Relaxed structures: LiMoOsAl

One point defect at a time was put into LiMoOsAl: Al-on-Li antisite; Mo-on-Os antisite. The perfect cell has 32 atoms. Its lattice was held, and the atoms relaxed.

A neutral Al-on-Li antisite in LiMoOsAl (F-43m), 32-atom cell, relaxed in r2SCAN:
{"group": "F-43m", "cell": {"a": 12.078}, "sites": [["Al", "4a", 0, 0, 0], ["Al", "16e", 0.1246, 0.1246, 0.3754], ["Al", "16e", 0.1277, 0.1277, 0.8723], ["Li", "4b", 0, 0, 0.5], ["Li", "24g", 0, 0.25, 0.25], ["Mo", "16e", 0.1247, 0.1247, 0.6247], ["Mo", "16e", 0.1266, 0.1266, 0.1266], ["Os", "4c", 0.25, 0.25, 0.25], ["Os", "4d", 0.25, 0.25, 0.75], ["Os", "24f", 0, 0, 0.2483]]}

A neutral Al-on-Li antisite in LiMoOsAl (F-43m), 32-atom cell, relaxed in PBEsol:
{"group": "F-43m", "cell": {"a": 12.028}, "sites": [["Al", "4a", 0, 0, 0], ["Al", "16e", 0.1246, 0.1246, 0.3754], ["Al", "16e", 0.1281, 0.1281, 0.8719], ["Li", "4b", 0, 0, 0.5], ["Li", "24g", 0.0001, 0.25, 0.25], ["Mo", "16e", 0.1247, 0.1247, 0.6247], ["Mo", "16e", 0.1265, 0.1265, 0.1265], ["Os", "4c", 0.25, 0.25, 0.25], ["Os", "4d", 0.25, 0.25, 0.75], ["Os", "24f", 0, 0, 0.2482]]}

A neutral Mo-on-Os antisite in LiMoOsAl (F-43m), 32-atom cell, relaxed in r2SCAN:
{"group": "F-43m", "cell": {"a": 12.078}, "sites": [["Al", "16e", 0.1242, 0.1242, 0.8758], ["Al", "16e", 0.1254, 0.1254, 0.3746], ["Li", "4a", 0, 0, 0], ["Li", "4b", 0, 0, 0.5], ["Li", "24g", 0.0001, 0.25, 0.75], ["Mo", "4d", 0.25, 0.25, 0.75], ["Mo", "16e", 0.1241, 0.1241, 0.6241], ["Mo", "16e", 0.1249, 0.1249, 0.1249], ["Os", "4c", 0.25, 0.25, 0.25], ["Os", "24f", 0, 0, 0.2493]]}

A neutral Mo-on-Os antisite in LiMoOsAl (F-43m), 32-atom cell, relaxed in PBEsol:
{"group": "F-43m", "cell": {"a": 12.028}, "sites": [["Al", "16e", 0.1243, 0.1243, 0.8757], ["Al", "16e", 0.1253, 0.1253, 0.3747], ["Li", "4a", 0, 0, 0], ["Li", "4b", 0, 0, 0.5], ["Li", "24g", 0, 0.25, 0.25], ["Mo", "4d", 0.25, 0.25, 0.75], ["Mo", "16e", 0.1241, 0.1241, 0.6241], ["Mo", "16e", 0.1249, 0.1249, 0.1249], ["Os", "4c", 0.25, 0.25, 0.25], ["Os", "24f", 0, 0, 0.2493]]}
